Relaxed structures: InN

Films of InN with (10-10) faces were cut to different thicknesses. Each has the bulk's composition, and bare surfaces. The in-plane lattice was held at the bulk's, and all atoms relaxed.

The (10-10) surface of InN (P63mc), 6.1 Å film, relaxed in r2SCAN+D3(BJ)-ATM:
8
Lattice="3.5397 0 0 0 5.7074 0 0 0 17.084" pbc="T T F"
N 1.77 4.974 6.479
In 1.77 2.959 6.83
In 0 5.67 7.333
N 0 2.092 7.552
N 0 4.946 9.532
In 0 2.816 9.751
In 1.77 0.105 10.254
N 1.77 2.12 10.605

The (10-10) surface of InN (P63mc), 9.2 Å film, relaxed in r2SCAN+D3(BJ)-ATM:
12
Lattice="3.5397 0 0 0 5.7074 0 0 0 20.147" pbc="T T F"
N 1.77 5.003 6.489
In 1.77 2.983 6.776
In 0 5.661 7.41
N 0 2.103 7.529
N 0 4.976 9.541
In 0 2.818 9.64
In 1.77 5.671 10.507
N 1.77 2.122 10.606
N 1.77 4.957 12.618
In 1.77 2.807 12.737
In 0 0.129 13.371
N 0 2.149 13.658

The (10-10) surface of InN (P63mc), 12.3 Å film, relaxed in r2SCAN+D3(BJ)-ATM:
16
Lattice="3.5397 0 0 0 5.7074 0 0 0 23.2101" pbc="T T F"
N 1.77 5.014 6.49
In 1.77 2.992 6.764
In 0 5.664 7.424
N 0 2.11 7.523
N 0 4.99 9.547
In 0 2.834 9.619
N 1.77 2.124 10.594
In 1.77 5.663 10.551
N 1.77 4.977 12.616
In 1.77 2.809 12.659
In 0 5.688 13.591
N 0 2.136 13.663
N 0 4.964 15.687
In 0 2.81 15.786
In 1.77 0.139 16.446
N 1.77 2.16 16.721

The (10-10) surface of InN (P63mc), 15.3 Å film, relaxed in r2SCAN:
20
Lattice="3.5476 0 0 0 5.7216 0 0 0 26.2731" pbc="T T F"
N 1.774 5.028 6.486
In 1.774 3.005 6.753
In 0 5.683 7.415
N 0 2.12 7.509
N 0 5.008 9.542
In 0 2.849 9.607
N 1.774 2.133 10.584
In 1.774 5.68 10.554
In 1.774 2.83 12.642
N 1.774 4.999 12.62
In 0 5.691 13.631
N 0 2.139 13.653
In 0 2.819 15.719
N 0 4.994 15.689
N 1.774 2.147 16.731
In 1.774 5.71 16.667
N 1.774 4.98 18.764
In 1.774 2.822 18.858
In 0 0.144 19.52
N 0 2.168 19.788

The (10-10) surface of InN (P63mc), 15.3 Å film, relaxed in r2SCAN+D3(BJ)-ATM:
20
Lattice="3.5397 0 0 0 5.7074 0 0 0 26.2731" pbc="T T F"
N 1.77 5.02 6.489
In 1.77 2.998 6.76
In 0 5.669 7.426
N 0 2.115 7.52
N 0 4.996 9.548
In 0 2.841 9.614
N 1.77 2.127 10.59
In 1.77 5.665 10.56
In 1.77 2.822 12.643
N 1.77 4.986 12.62
In 0 5.675 13.63
N 0 2.132 13.653
In 0 2.811 15.713
N 0 4.981 15.683
N 1.77 2.142 16.725
In 1.77 5.695 16.659
In 1.77 2.815 18.847
N 1.77 4.969 18.753
In 0 0.144 19.513
N 0 2.166 19.784
